Computed properties of KV2O5 (Pmmn)

KV2O5 was derived from NaV2O5 (Pmn21) by replacing Na by K.

Method
The geometry is from PBEsol (420 eV cutoff) under symmetry constraints. Single-point runs followed with the hybrid HSE03. Values from the machine-learned potential MACE-MPA-0 follow a separate relaxation.

Computing times, on virtual CPUs of a shared Intel Xeon (Granite Rapids) server
Method | k-points | One run
PBEsol | 8×6×3 | 1.7 min on 4 CPUs
r2SCAN | 8×6×3 | 2.3 min on 4 CPUs
HSE03 | 4×3×2 | 3.8 min on 4 CPUs
MACE-MPA-0 | n/a | under 1 s on 1 CPU
One run is the wall time to compute the 16-atom cell from scratch, at fixed geometry with those k-points, plus any analysis of its bands, orbitals and charges, which differs between methods.

A machine-learned potential finds that this structure, once disturbed, distorts and gains at least 26 meV per atom. Bulk KV2O5 was computed with parallel spins. At its relaxed geometry under PBEsol, the lower of two antiparallel starts ends about 25 meV per magnetic atom higher, and no other order was tried.

Structure
The crystal is orthorhombic (Pmmn). Its primitive cell in extended XYZ format, in Å:
16
Lattice="3.6355 0 0 0 5.6426 0 0 0 11.1465" pbc="T T T"
O 0 2.936 11.146
O 1.818 2.706 5.573
O 1.818 2.84 9.146
O 1.818 2.84 1.999
O 0 2.803 7.572
O 0 2.803 3.573
O 0 0.69 9.59
O 0 0.69 1.555
O 1.818 4.953 7.128
O 1.818 4.953 4.017
K 1.818 5.017 11.146
K 0 0.626 5.573
V 0 2.292 1.688
V 1.818 3.35 3.885
V 0 2.292 9.458
V 1.818 3.35 7.261

Properties
Method | Band gap (eV) | Formation energy (eV/atom) | Spin moment per atom (μB) | Volume per atom (Å³)
PBEsol | 0.22 | −2.417 | 0.12 | 14.29
HSE03 | 1.03 | n/a | 0.12 | n/a
MACE-MPA-0 | n/a | n/a | n/a | 15.93

The PBEsol gap is so narrow that the bands may be crossed or inverted.

Stability
At 0 K, PBEsol finds no imaginary vibration at the zone centre, though MACE-MPA-0 finds it unstable, with imaginary vibration at the zone centre (down to 173i cm⁻¹).